Relaxed structures: InPS4

In InPS4, every In atom was replaced by Al or Sc. Each began in the structure of InPS4, and the atoms and the lattice relaxed within its symmetry.

InPS4 (I-4), relaxed in r2SCAN (VASP):
{"group": "I-4", "cell": {"a": 5.742, "c": 9.046}, "sites": [["In", "2a", 0, 0, 0], ["P", "2c", 0, 0.5, 0.25], ["S", "8g", 0.1947, 0.7315, 0.3691]]}

InPS4 (I-4), relaxed in TPSS (VASP):
{"group": "I-4", "cell": {"a": 5.864, "c": 9.04}, "sites": [["In", "2a", 0, 0, 0], ["P", "2c", 0, 0.5, 0.25], ["S", "8g", 0.1953, 0.7267, 0.3687]]}

AlPS4 (I-4), relaxed in TPSS (VASP):
{"group": "I-4", "cell": {"a": 5.692, "c": 8.643}, "sites": [["Al", "2a", 0, 0, 0], ["P", "2c", 0, 0.5, 0.25], ["S", "8g", 0.2162, 0.2785, 0.1259]]}

AlPS4 (I-4), relaxed in optB88-vdW (CP2K):
{"group": "I-4", "cell": {"a": 5.47, "c": 8.893}, "sites": [["Al", "2a", 0, 0, 0], ["P", "2c", 0, 0.5, 0.25], ["S", "8g", 0.2213, 0.7336, 0.3741]]}

ScPS4 (I-4), unstable to distortion according to a learned potential, relaxed in r2SCAN (VASP):
{"group": "I-4", "cell": {"a": 6.039, "c": 7.978}, "sites": [["P", "2c", 0, 0.5, 0.25], ["S", "8g", 0.1854, 0.7223, 0.3827], ["Sc", "2a", 0, 0, 0]]}

ScPS4 (I-4), unstable to distortion according to a learned potential, relaxed in PBEsol (ABINIT):
{"group": "I-4", "cell": {"a": 5.965, "c": 7.427}, "sites": [["P", "2c", 0, 0.5, 0.25], ["S", "8g", 0.1816, 0.7375, 0.3875], ["Sc", "2a", 0, 0, 0]]}

ScPS4 (I-4), unstable to distortion according to a learned potential, relaxed in AM05 (VASP):
{"group": "I-4", "cell": {"a": 6.026, "c": 7.865}, "sites": [["P", "2c", 0, 0.5, 0.25], ["S", "8g", 0.1856, 0.7241, 0.3849], ["Sc", "2a", 0, 0, 0]]}

ScPS4 (I-4), unstable to distortion according to a learned potential, relaxed in TPSS (VASP):
{"group": "I-4", "cell": {"a": 6.098, "c": 7.809}, "sites": [["P", "2c", 0, 0.5, 0.25], ["S", "8g", 0.1848, 0.7234, 0.3846], ["Sc", "2a", 0, 0, 0]]}

ScPS4 (I-4), unstable to distortion according to a learned potential, relaxed in optB88-vdW (CP2K):
{"group": "I-4", "cell": {"a": 5.97, "c": 7.831}, "sites": [["P", "2c", 0, 0.5, 0.25], ["S", "8g", 0.1861, 0.735, 0.3834], ["Sc", "2a", 0, 0, 0]]}
